Relaxed structures: Hf3Zr3NiSb2

One point defect at a time was put into Hf3Zr3NiSb2: Zr vacancy; Sb vacancy; H interstitial. The perfect cell has 27 atoms. Its lattice was held, and the atoms relaxed.

Hf3Zr3NiSb2 (P31m), relaxed in r2SCAN:
{"group": "P31m", "cell": {"a": 7.712, "c": 3.656}, "sites": [["Hf", "3c", 0, 0.7623, 0], ["Ni", "1a", 0, 0, 0.4998], ["Sb", "2b", "1/3", "2/3", 0.0001], ["Zr", "3c", 0, 0.4016, 0.5]]}

Hf3Zr3NiSb2 (P31m), relaxed in PBEsol:
{"group": "P31m", "cell": {"a": 7.658, "c": 3.609}, "sites": [["Hf", "3c", 0, 0.7607, 0], ["Ni", "1a", 0, 0, 0.4998], ["Sb", "2b", "1/3", "2/3", 0], ["Zr", "3c", 0, 0.4014, 0.5]]}

A neutral Zr vacancy in Hf3Zr3NiSb2 (P31m), 27-atom cell, relaxed in r2SCAN:
26
Lattice="-7.7118 0 -3.6564 3.8559 6.6786 -3.6564 3.8559 -6.6786 -3.6564" pbc="T T T"
Ni 0.008 0 -9.17
Sb 0.005 -4.492 -7.254
Hf -0.916 -1.591 -7.314
Hf 1.813 0 -7.33
Hf -0.916 1.591 -7.314
Sb 0.005 4.492 -7.254
Zr -2.347 -3.974 -5.462
Zr 1.559 -2.621 -5.51
Zr -3.125 0 -5.543
Zr 1.559 2.621 -5.51
Zr -2.347 3.974 -5.462
Ni -0.038 0 -5.443
Zr 4.594 0 -5.43
Hf 2.944 -5.111 -3.716
Sb 0.034 -4.487 -3.722
Sb 3.847 -2.249 -3.656
Hf 1.861 0 -3.675
Sb 3.847 2.249 -3.656
Sb 0.034 4.487 -3.722
Hf 2.944 5.111 -3.716
Hf -0.918 -1.594 -3.584
Hf -5.861 0 -3.623
Hf -0.918 1.594 -3.584
Zr 1.541 -2.692 -1.83
Ni 0.055 0 -1.836
Zr 1.541 2.692 -1.83

A neutral Zr vacancy in Hf3Zr3NiSb2 (P31m), 27-atom cell, relaxed in PBEsol:
26
Lattice="-7.6576 0 -3.6091 3.8288 6.6316 -3.6091 3.8288 -6.6316 -3.6091" pbc="T T T"
Ni -0.008 0 -9.05
Sb 0.005 -4.467 -7.153
Hf -0.917 -1.591 -7.216
Hf 1.816 0 -7.245
Hf -0.917 1.591 -7.216
Sb 0.005 4.467 -7.153
Zr -3.102 0 -5.466
Zr -2.336 -3.943 -5.39
Zr 1.552 -2.602 -5.443
Ni -0.035 0 -5.376
Zr 4.563 0 -5.365
Zr 1.552 2.602 -5.443
Zr -2.336 3.943 -5.39
Hf 2.918 -5.063 -3.673
Sb 0.036 -4.458 -3.681
Sb 0.036 4.458 -3.681
Hf 2.918 5.063 -3.673
Sb 3.819 -2.232 -3.608
Hf -5.807 0 -3.56
Hf 1.858 0 -3.633
Sb 3.819 2.232 -3.608
Hf -0.917 -1.594 -3.536
Hf -0.917 1.594 -3.536
Zr 1.533 -2.674 -1.804
Ni 0.064 0 -1.811
Zr 1.533 2.674 -1.804

A neutral Sb vacancy in Hf3Zr3NiSb2 (P31m), 27-atom cell, relaxed in r2SCAN:
{"group": "R3", "cell": {"a": 13.357, "c": 10.969}, "sites": [["Hf", "9b", 0.0778, 0.8249, 0.3314], ["Hf", "9b", 0.0783, 0.5867, 0.6641], ["Hf", "9b", 0.0795, 0.5869, 0.3379], ["Ni", "9b", 0.0021, 0.6677, 0.1667], ["Sb", "3a", 0, 0, 0.3267], ["Sb", "3a", 0, 0, 0.6741], ["Sb", "9b", 0.0017, 0.3368, 0.9998], ["Zr", "9b", 0.1977, 0.0651, 0.5006], ["Zr", "9b", 0.1981, 0.0638, 0.1607], ["Zr", "9b", 0.199, 0.4668, 0.5052]]}

A neutral Sb vacancy in Hf3Zr3NiSb2 (P31m), 27-atom cell, relaxed in PBEsol:
{"group": "R3", "cell": {"a": 13.263, "c": 10.827}, "sites": [["Hf", "9b", 0.078, 0.8256, 0.6651], ["Hf", "9b", 0.0799, 0.5862, 0.6704], ["Hf", "9b", 0.0801, 0.5865, 0.9979], ["Ni", "9b", 0.0013, 0.6676, 0.5001], ["Sb", "3a", 0, 0, 0.0067], ["Sb", "3a", 0, 0, 0.6603], ["Sb", "9b", 0.0015, 0.3368, 0.3332], ["Zr", "9b", 0.1978, 0.0653, 0.8338], ["Zr", "9b", 0.1984, 0.064, 0.4944], ["Zr", "9b", 0.1993, 0.4671, 0.8383]]}

A neutral H interstitial in Hf3Zr3NiSb2 (P31m), 27-atom cell, relaxed in r2SCAN:
28
Lattice="-7.7118 0 -3.6564 3.8559 6.6786 -3.6564 3.8559 -6.6786 -3.6564" pbc="T T T"
Ni -0.082 -0.027 -9.128
H -2.871 -4.858 -7.314
Sb -0.046 -4.447 -7.312
Sb 3.789 -2.231 -7.316
Hf -0.991 -1.602 -7.306
Hf 1.76 -0.013 -7.309
Hf -0.99 1.574 -7.309
Sb 3.772 2.221 -7.311
Sb -0.062 4.434 -7.311
Zr -2.38 -4.009 -5.473
Zr 1.489 -2.694 -5.473
Zr -3.177 0 -5.473
Ni -0.07 -0.007 -5.483
Zr 4.543 -0.002 -5.49
Zr 1.478 2.674 -5.483
Zr -2.372 3.99 -5.49
Hf 2.832 -5.103 -3.656
Sb 3.785 -2.206 -3.656
Hf -5.934 -0.042 -3.656
Hf 1.762 -0.005 -3.661
Hf -0.984 1.581 -3.661
Sb 3.786 2.223 -3.659
Hf 2.875 5.094 -3.672
Hf -0.983 -1.588 -3.648
Zr 1.492 -2.698 -1.834
Zr -3.181 0 -1.834
Ni -0.075 -0.015 -1.839
Zr 1.48 2.677 -1.84

A neutral H interstitial in Hf3Zr3NiSb2 (P31m), 27-atom cell, relaxed in PBEsol:
28
Lattice="-7.6576 0 -3.6091 3.8288 6.6316 -3.6091 3.8288 -6.6316 -3.6091" pbc="T T T"
Ni -0.08 -0.025 -9.013
H -2.85 -4.823 -7.221
Sb -0.05 -4.417 -7.218
Sb 3.761 -2.215 -7.221
Hf -0.988 -1.598 -7.213
Hf 1.758 -0.013 -7.214
Hf -0.988 1.572 -7.214
Sb 3.745 2.205 -7.215
Sb -0.061 4.402 -7.215
Zr -2.364 -3.982 -5.401
Zr 1.477 -2.674 -5.403
Zr -3.152 -0.002 -5.403
Ni -0.071 -0.009 -5.411
Zr 4.512 -0.003 -5.419
Zr 1.467 2.655 -5.411
Zr -2.356 3.963 -5.419
Hf 2.803 -5.056 -3.609
Sb 3.759 -2.195 -3.609
Hf -0.981 -1.586 -3.597
Hf -5.878 -0.044 -3.609
Hf 1.762 -0.005 -3.614
Hf -0.983 1.58 -3.614
Sb 3.761 2.206 -3.612
Hf 2.849 5.048 -3.626
Zr 1.481 -2.678 -1.809
Zr -3.158 0 -1.809
Ni -0.072 -0.012 -1.813
Zr 1.469 2.658 -1.819
